Relaxed structures: In4Ga4P5As3

The P and As atoms of In4Ga4P5As3 were arranged in different patterns on the sites that they share. All patterns used one cell of 16 atoms with 8 of these sites, and the atoms and the lattice relaxed.

In4Ga4P5As3 (Cm), Cm order with 50% unlike pairs, relaxed in PBE (VASP):
{"group": "Cm", "cell": {"a": 14.296, "b": 8.213, "c": 7.145, "beta": 109.98}, "sites": [["As", "2a", 0.1826, 0, 0.1356], ["As", "4b", 0.1922, 0.2518, 0.6148], ["Ga", "2a", 0.0003, 0.5, 0.0006], ["Ga", "2a", 0.2517, 0.5, 0.4921], ["Ga", "2a", 0.2548, 0, 0.5068], ["Ga", "2a", 0.4957, 0.5, 0.9969], ["In", "4b", 0.2524, 0.255, 0.0047], ["In", "4b", 0.4964, 0.2507, 0.4976], ["P", "2a", 0.1821, 0.5, 0.1342], ["P", "2a", 0.4312, 0.5, 0.6329], ["P", "2a", 0.4342, 0, 0.6375], ["P", "4b", 0.4427, 0.2499, 0.1147]]}

In4Ga4P5As3 (Cm), Cm order with 50% unlike pairs, relaxed in LDA (SIESTA):
{"group": "Cm", "cell": {"a": 14.045, "b": 8.072, "c": 7.02, "beta": 109.95}, "sites": [["As", "2a", 0.1825, 0, 0.1354], ["As", "4b", 0.1922, 0.2517, 0.6149], ["Ga", "2a", 0.0002, 0.5, 0.0006], ["Ga", "2a", 0.2516, 0.5, 0.4924], ["Ga", "2a", 0.2546, 0, 0.5063], ["Ga", "2a", 0.4958, 0.5, 0.997], ["In", "4b", 0.2523, 0.2549, 0.0047], ["In", "4b", 0.4966, 0.2507, 0.4976], ["P", "2a", 0.182, 0.5, 0.1341], ["P", "2a", 0.4313, 0.5, 0.6331], ["P", "2a", 0.4342, 0, 0.6373], ["P", "4b", 0.4428, 0.2498, 0.1147]]}

In4Ga4P5As3 (Cm), Cm order with 58% unlike pairs, relaxed in PBE (VASP):
{"group": "Cm", "cell": {"a": 14.286, "b": 8.226, "c": 7.142, "beta": 110.1}, "sites": [["As", "2a", 0.1922, 0, 0.1122], ["As", "2a", 0.4414, 0.5, 0.6106], ["As", "2a", 0.4422, 0, 0.6126], ["Ga", "4b", 0.0014, 0.2499, 0.4924], ["Ga", "4b", 0.2501, 0.256, 0.995], ["In", "2a", 0.0004, 0.5, 0.0034], ["In", "2a", 0.2458, 0.5, 0.4917], ["In", "2a", 0.2468, 0, 0.5044], ["In", "2a", 0.4969, 0.5, 0.0019], ["P", "2a", 0.1918, 0.5, 0.1105], ["P", "4b", 0.1819, 0.2524, 0.6317], ["P", "4b", 0.4317, 0.2497, 0.1315]]}

In4Ga4P5As3 (Cm), Cm order with 58% unlike pairs, relaxed in LDA (SIESTA):
{"group": "Cm", "cell": {"a": 14.036, "b": 8.085, "c": 7.017, "beta": 110.06}, "sites": [["As", "2a", 0.1922, 0, 0.1121], ["As", "2a", 0.4412, 0.5, 0.6105], ["As", "2a", 0.4422, 0, 0.6127], ["Ga", "4b", 0.0013, 0.2499, 0.4926], ["Ga", "4b", 0.2501, 0.2557, 0.9951], ["In", "2a", 0.0004, 0.5, 0.0034], ["In", "2a", 0.2458, 0.5, 0.4918], ["In", "2a", 0.2469, 0, 0.5041], ["In", "2a", 0.497, 0.5, 0.0015], ["P", "2a", 0.1917, 0.5, 0.1106], ["P", "4b", 0.1819, 0.2523, 0.6318], ["P", "4b", 0.4317, 0.2497, 0.1314]]}

In4Ga4P5As3 (P1), relaxed in LDA (SIESTA):
16
Lattice="-4.036 -2.3992 6.5978 4.0364 -2.3992 6.5981 0 7.0191 0.0034" pbc="T T T"
As -0.014 0.057 2.401
Ga -0.047 2.334 3.333
P 0.02 2.372 5.718
As -2.015 -1.335 5.827
P 2.016 -1.333 5.837
In 2.023 1.073 6.589
In -2.023 1.156 6.56
Ga 0.045 4.583 6.609
Ga 3.991 4.578 6.551
P 0.016 -2.349 8.992
As -2.005 0.981 9.139
P 2.005 0.96 9.119
In -1.978 -3.579 9.919
Ga 0.047 -0.147 9.894
In 1.979 3.36 9.857
P -0.02 -0.045 12.279
